Relaxed structures: Fe2PdNi

Films of Fe2PdNi with (100) faces were cut to different thicknesses. Each has the bulk's composition, and bare surfaces. Indices refer to the conventional cell of the ordered crystal (I4/mmm). On the tetragonal axes of the simpler crystal in which Ni and Pd aren't told apart, (100) is of the type {110}. The in-plane lattice was held at the bulk's, and all atoms relaxed.

Fe2PdNi (I4/mmm), spin-polarized, relaxed in r2SCAN:
{"group": "I4/mmm", "cell": {"a": 3.669, "c": 7.406}, "sites": [["Fe", "4d", 0, 0.5, 0.25], ["Ni", "2a", 0, 0, 0], ["Pd", "2b", 0, 0, 0.5]]}

The (100) surface of Fe2PdNi (I4/mmm), 3.6 Å film, spin-polarized, relaxed in PBEsol:
8
Lattice="7.3541 0 0 0 3.6148 0 0 0 14.8087" pbc="T T F"
Pd 0 1.807 6.194
Fe 2.07 0 6.608
Fe 5.284 0 6.608
Ni 3.677 1.807 6.888
Ni 0 0 7.921
Fe 1.607 1.807 8.2
Fe 5.747 1.807 8.2
Pd 3.677 0 8.615

The (100) surface of Fe2PdNi (I4/mmm), 3.6 Å film, spin-polarized, relaxed in r2SCAN:
8
Lattice="7.406 0 0 0 3.6685 0 0 0 14.8087" pbc="T T F"
Pd 0 1.834 6.133
Fe 2.144 0 6.575
Fe 5.262 0 6.575
Ni 3.703 1.834 6.96
Ni 0 0 7.849
Fe 1.559 1.834 8.234
Fe 5.847 1.834 8.234
Pd 3.703 0 8.676

The (100) surface of Fe2PdNi (I4/mmm), 5.4 Å film, spin-polarized, relaxed in PBEsol:
12
Lattice="7.3541 0 0 0 3.6148 0 0 0 16.6173" pbc="T T F"
Pd 0 1.807 6.454
Fe 1.879 0 6.572
Fe 5.475 0 6.572
Ni 3.677 1.807 6.58
Ni 0 0 8.309
Pd 3.677 0 8.309
Fe 1.8 1.807 8.309
Fe 5.554 1.807 8.309
Fe 1.879 0 10.046
Fe 5.475 0 10.046
Ni 3.677 1.807 10.038
Pd 0 1.807 10.163

The (100) surface of Fe2PdNi (I4/mmm), 5.4 Å film, spin-polarized, relaxed in r2SCAN:
12
Lattice="7.406 0 0 0 3.6685 0 0 0 16.6173" pbc="T T F"
Pd 0 1.834 6.443
Fe 1.956 0 6.481
Fe 5.45 0 6.481
Ni 3.703 1.834 6.569
Ni 0 0 8.309
Pd 3.703 0 8.309
Fe 1.805 1.834 8.309
Fe 5.601 1.834 8.309
Ni 3.703 1.834 10.049
Fe 1.956 0 10.137
Fe 5.45 0 10.137
Pd 0 1.834 10.175

The (100) surface of Fe2PdNi (I4/mmm), 7.2 Å film, spin-polarized, relaxed in PBEsol:
16
Lattice="7.3541 0 0 0 3.6148 0 0 0 18.426" pbc="T T F"
Pd 0 1.807 6.411
Fe 1.917 0 6.572
Fe 5.437 0 6.572
Ni 3.677 1.807 6.629
Ni 0 0 8.211
Fe 1.829 1.807 8.272
Fe 5.525 1.807 8.272
Pd 3.677 0 8.392
Pd 0 1.807 10.034
Fe 1.848 0 10.154
Fe 5.506 0 10.154
Ni 3.677 1.807 10.215
Ni 0 0 11.797
Fe 1.76 1.807 11.854
Fe 5.594 1.807 11.854
Pd 3.677 0 12.015

The (100) surface of Fe2PdNi (I4/mmm), 7.2 Å film, spin-polarized, relaxed in r2SCAN:
16
Lattice="7.406 0 0 0 3.6685 0 0 0 18.426" pbc="T T F"
Pd 0 1.834 6.355
Fe 2.01 0 6.47
Fe 5.396 0 6.47
Ni 3.703 1.834 6.62
Ni 0 0 8.157
Fe 1.843 1.834 8.248
Fe 5.563 1.834 8.248
Pd 3.703 0 8.411
Pd 0 1.834 10.015
Fe 1.86 0 10.178
Fe 5.546 0 10.178
Ni 3.703 1.834 10.269
Ni 0 0 11.806
Fe 1.693 1.834 11.956
Fe 5.713 1.834 11.956
Pd 3.703 0 12.071

The (100) surface of Fe2PdNi (I4/mmm), 9.0 Å film, spin-polarized, relaxed in PBEsol:
20
Lattice="7.3541 0 0 0 3.6148 0 0 0 20.2346" pbc="T T F"
Pd 0 1.807 6.436
Fe 1.903 0 6.581
Fe 5.451 0 6.581
Ni 3.677 1.807 6.611
Ni 0 0 8.258
Fe 1.817 1.807 8.276
Fe 5.537 1.807 8.276
Pd 3.677 0 8.362
Fe 1.813 0 10.117
Fe 5.541 0 10.117
Pd 0 1.807 10.117
Ni 3.677 1.807 10.117
Pd 3.677 0 11.872
Ni 0 0 11.976
Fe 1.817 1.807 11.959
Fe 5.537 1.807 11.959
Ni 3.677 1.807 13.623
Fe 1.903 0 13.654
Fe 5.451 0 13.654
Pd 0 1.807 13.799

The (100) surface of Fe2PdNi (I4/mmm), 9.0 Å film, spin-polarized, relaxed in r2SCAN:
20
Lattice="7.406 0 0 0 3.6685 0 0 0 20.2346" pbc="T T F"
Pd 0 1.834 6.392
Fe 1.986 0 6.468
Fe 5.42 0 6.468
Ni 3.703 1.834 6.573
Ni 0 0 8.214
Pd 3.703 0 8.345
Fe 1.829 1.834 8.254
Fe 5.577 1.834 8.254
Fe 1.822 0 10.117
Fe 5.584 0 10.117
Pd 0 1.834 10.117
Ni 3.703 1.834 10.117
Pd 3.703 0 11.889
Ni 0 0 12.021
Fe 1.829 1.834 11.981
Fe 5.577 1.834 11.981
Ni 3.703 1.834 13.661
Fe 1.986 0 13.766
Fe 5.42 0 13.766
Pd 0 1.834 13.842
